LaCrCl5F (I4mm)

This crystal was built from LaCrF6 (Fm-3m) by replacing 83.3% of the F by Cl in an ordered pattern.

Our DFT code relaxed the cell in HSE06, with our DFT code's soft PAW datasets, plane waves to 420 eV, Gaussian smearing of 0.02 eV. A copy was also relaxed with r2SCAN (our DFT code) and local-orbital PBEsol+U (SIESTA; U = 3.5 eV on Cr 3d).

Computing times, on virtual CPUs of a shared AMD EPYC server
Method | k-points | One run
HSE06 (our DFT code) | 5×5×5 | 78 s on 6 CPUs
r2SCAN (our DFT code) | 5×5×5 | 93 s on 1 CPU
PBEsol+U (SIESTA) | 5×5×5 | not given
r2SCAN+rVV10 (our DFT code) | 5×5×5 | 60 s on 1 CPU
RS-DDH (our DFT code) | 3×3×3 | 54 s on 2 CPUs
PBEsol+DMFT (w2dynamics) | 6×6×6 | not given
One run is the wall time to compute the 8-atom cell from scratch, at fixed geometry with those k-points, plus any analysis of its bands, orbitals and charges, which differs between methods. One run of RS-DDH (our DFT code) leaves out the run for its permittivity. DMFT's k-points and times are for primitive cells, which can have fewer atoms, and one run covers its bands and all the iterations of its loop.

A machine-learned potential finds that this structure, once disturbed, distorts and gains at least 45 meV per atom. Bulk LaCrCl5F was computed with parallel spins. At its relaxed geometry under PBEsol, the lower of two antiparallel starts ends within 15 meV per magnetic atom, so the true order is left open.

Tetragonal, I4mm (No. 107), with a = 7.210 Å, c = 9.319 Å
Cl 8c (0.230, 0.230, 0.487), 2a (0, 0, 0.738)
F 2a (0, 0, 0.283)
Cr 2a (0, 0, 0.492)
La 2a (0, 0, 0.038)

La has 5 Cl at 2.79 to 2.80 and 1 F at 2.28 Å; Cr has 5 Cl at 2.29 to 2.35 and 1 F at 1.95 Å.

At 0 K, PBEsol in our DFT code finds it unstable, with imaginary vibration at the zone centre (down to 45i cm⁻¹).

Band gap (eV): HSE06 gives 3.33, r2SCAN gives 2.21, PBEsol+U gives 1.62
Formation energy (eV/atom): HSE06 gives −2.170, r2SCAN gives −2.257
Spin moment per atom (μB): HSE06 gives 0.38, r2SCAN gives 0.38, PBEsol+U gives 0.38
Volume per atom (Å³): HSE06 gives 30.28, r2SCAN gives 30.30, PBEsol+U gives 29.34

The hybrid RS-DDH in our DFT code disagrees on the band gap, giving 4.36 eV. mBJ in the program VASP has no result, as it failed a test of convergence. Dynamical mean-field theory (PBEsol+DMFT in w2dynamics; U = 5.7 eV and J = 0.7 eV on Cr d; a static U of 4 eV on Cl p and 12 eV on F p; no 4f states) describes the paramagnet at 600 K. Such results depend on U and J, and a gap is typically 0.6 eV off. The paramagnet is an insulator, whose states are 67% Cr d just below the gap and 69% just above. It has a gap of about 2.0 eV and unscreened d moments of up to 3.0 μB.